Relaxed structures: VWSi4

Films of VWSi4 with (010) faces were cut to different thicknesses. Each has the bulk's composition, and bare surfaces. Indices refer to the conventional cell of the ordered crystal (Cmmm). On the tetragonal axes of the simpler crystal in which V and W aren't told apart, (010) is of the type {001}. The in-plane lattice was held at the bulk's, and all atoms relaxed.

The (010) surface of VWSi4 (Cmmm), 3.9 Å film, relaxed in r2SCAN (VASP):
6
Lattice="4.4836 0 0 0 4.4903 0 0 0 15.6135" pbc="T T F"
Si 0 0 6.6
Si 2.242 2.245 6.6
V 2.242 0 7.807
W 0 2.245 7.807
Si 0 0 9.014
Si 2.242 2.245 9.014

The (010) surface of VWSi4 (Cmmm), 7.8 Å film, relaxed in r2SCAN (VASP):
12
Lattice="4.4836 0 0 0 4.4903 0 0 0 19.5086" pbc="T T F"
Si 0 0 6.638
Si 2.242 2.245 6.653
V 2.242 0 7.76
W 0 2.245 7.88
Si 0 0 9.106
Si 2.242 2.245 9.144
Si 2.242 0 10.365
Si 0 2.245 10.402
W 0 0 11.628
V 2.242 2.245 11.749
Si 2.242 0 12.855
Si 0 2.245 12.871

The (010) surface of VWSi4 (Cmmm), 11.7 Å film, relaxed in r2SCAN (VASP):
18
Lattice="4.4836 0 0 0 4.4903 0 0 0 23.4036" pbc="T T F"
Si 0 0 6.622
Si 2.242 2.245 6.669
V 2.242 0 7.76
W 0 2.245 7.875
Si 0 0 9.094
Si 2.242 2.245 9.149
Si 2.242 0 10.402
Si 0 2.245 10.426
W 0 0 11.702
V 2.242 2.245 11.702
Si 2.242 0 13.002
Si 0 2.245 12.977
Si 0 0 14.31
Si 2.242 2.245 14.254
W 0 2.245 15.528
V 2.242 0 15.643
Si 2.242 2.245 16.734
Si 0 0 16.781

The (010) surface of VWSi4 (Cmmm), 15.6 Å film, relaxed in r2SCAN (VASP):
24
Lattice="4.4836 0 0 0 4.4903 0 0 0 27.2987" pbc="T T F"
Si 0 0 6.632
Si 2.242 2.245 6.683
V 2.242 0 7.761
W 0 2.245 7.882
Si 0 0 9.103
Si 2.242 2.245 9.16
Si 2.242 0 10.411
Si 0 2.245 10.432
W 0 0 11.704
V 2.242 2.245 11.704
Si 2.242 0 13.01
Si 0 2.245 12.973
Si 0 0 14.326
Si 2.242 2.245 14.288
V 2.242 0 15.595
W 0 2.245 15.594
Si 0 0 16.867
Si 2.242 2.245 16.888
Si 2.242 0 18.138
Si 0 2.245 18.196
W 0 0 19.417
V 2.242 2.245 19.538
Si 2.242 0 20.615
Si 0 2.245 20.667
